Ca2ZnAsSb (Cmc21)

Ca2ZnAsSb was built from Sr2ZnAsBi (Cmc21) by replacing Bi by Sb, then replacing Sr by Ca.

Method
HSE06: hybrid DFT (VASP), gave the structure
r2SCAN: meta-GGA DFT (VASP), relaxed for itself
PET-OMAD-S: machine-learned potential, relaxed for itself

Computing times, on virtual CPUs of a shared Intel Xeon server
Method | k-points | One run
HSE06 (VASP) | 3×2×3 | 5.5 min on 8 CPUs
r2SCAN (VASP) | 6×4×6 | 4.1 min on 6 CPUs
N12-SX (VASP) | 3×2×3 | 3.6 min on 8 CPUs
PET-OMAD-S | n/a | under 1 s on 1 CPU
One run is the wall time to compute the 10-atom cell from scratch, at fixed geometry with those k-points, plus any analysis of its bands, orbitals and charges, which differs between methods. Semilocal runs correct the energies, forces and stresses of HSE06 (VASP) for a coarse k-mesh, and a single run's time leaves them out.

Spin-orbit coupling is left out of the properties listed below, though the crystal holds Sb. The HSE06 k-mesh is coarse, which can put its gap about 0.1 eV off.

Properties
Property | Method and value
Band gap (eV) | HSE06 gives 1.02, r2SCAN gives 0.77
Formation energy (eV/atom) | HSE06 gives −1.002, r2SCAN gives −1.056, PET-OMAD-S gives −0.906
Volume per atom (Å³) | HSE06 gives 25.80, r2SCAN gives 25.68, PET-OMAD-S gives 24.75
Bulk modulus (GPa) | PET-OMAD-S gives 45

In HSE06 the gap is indirect; the valence edge is mainly Sb p and As p. PBEsol in the program VASP disagrees on the band gap, giving 0.29 eV. Local-orbital PBEsol+D3 in the program SIESTA disagrees on the band gap, giving 0.48 eV. r2SCAN-L in the program VASP has no result, as it failed a test of convergence.

Stability
At 0 K, PET-OMAD-S finds no imaginary vibration in a supercell of 40 atoms.

Structure
The crystal is orthorhombic (Cmc21). Its primitive cell in extended XYZ format, in Å:
10
Lattice="4.3807 0 0 0 0 6.9402 2.1903 -8.4877 0" pbc="T T T"
Zn 2.19 -1.586 4.491
Zn 4.381 -6.902 1.021
As 2.19 -1.035 1.936
As 4.381 -7.452 5.406
Ca 2.19 -8.182 3.44
Ca 4.381 -0.306 6.91
Ca 2.19 -5.23 5.388
Ca 4.381 -3.257 1.918
Sb 2.19 -5.575 1.784
Sb 4.381 -2.913 5.254